MgCd2Zn3Se6 (Pmm2)

MgCd2Zn3Se6 was derived from MgCd2Zn3Te6 (Pmm2; itself made from CdTe by substitution) by replacing Te by Se.

Our DFT code relaxed the cell in r2SCAN, with our DFT code's soft PAW datasets, plane waves to 500 eV, Gaussian smearing of 0.02 eV. That geometry also served for the hybrid HSE06 (our DFT code).

Computing times, on virtual CPUs of a shared AMD EPYC server
Method | k-points | One run
r2SCAN (our DFT code) | 7×7×2 | 2.8 min on 1 CPU
GLLB-SC (GPAW) | 7×7×2 | not given
HSE06 (our DFT code) | 4×4×1 | 56 s on 2 CPUs
DD-RSH-CAM (our DFT code) | 4×4×1 | 83 s on 2 CPUs
One run is the wall time to compute the 12-atom cell from scratch, at fixed geometry with those k-points, plus any analysis of its bands, orbitals and charges, which differs between methods. One run of DD-RSH-CAM (our DFT code) leaves out the run for its permittivity.

For the thermal conductivity, force constants were fitted to randomly displaced supercells, with k-meshes of their own, for the phonons' Boltzmann equation with three-phonon, four-phonon and isotope scattering. The crystal is perfect, ordered and at its 0 K volume, and conduction and scattering by electrons are left out. With r2SCAN or PBEsol, half of about 90 measured crystals came within a fifth and nine in ten within a factor of 2, not counting the softest and most anharmonic, for which no value is given. A random alloy can conduct several times less than an ordered one, and tens of times less if its masses differ widely. A learned potential lacks long-range dipole forces, and is typically 10 to 25% from DFT.

The crystal is orthorhombic (Pmm2). Its primitive cell in fractional coordinates:
a, b, c = 4.13, 4.133, 17.749 Å; α, β, γ = 90°, 90°, 90°
Mg 0.5 0.5 0.8235
Zn 0.5 0.5 0.1696
Zn 0.5 0.5 0.5071
Zn 0 0 0.6608
Cd 0 0 0.0008
Cd 0 0 0.3384
Se 0.5 0 0.2459
Se 0 0.5 0.4307
Se 0.5 0 0.5838
Se 0 0.5 0.7378
Se 0.5 0 0.9083
Se 0 0.5 0.0931

At 0 K, r2SCAN finds no imaginary vibration at the zone centre.

Property | Method and value
Band gap (eV) | r2SCAN gives 1.61, HSE06 gives 2.10
Formation energy (eV/atom) | r2SCAN gives −0.908
Volume per atom (Å³) | r2SCAN gives 25.24
Mean lattice thermal conductivity at 300 K (W/(m K)) | r2SCAN gives 5.89

In r2SCAN the gap is direct; the valence edge is mainly Se p; the conduction edge is mainly Zn s, Se s and Cd s. vdW-DF3-opt1 typically makes a semiconductor's gap 1.2 eV too narrow. VdW-DF3-opt1 in the program Quantum ESPRESSO disagrees on the band gap, giving 0.89 eV. Rev-vdW-DF2 in the program VASP disagrees on the band gap, giving 0.96 eV.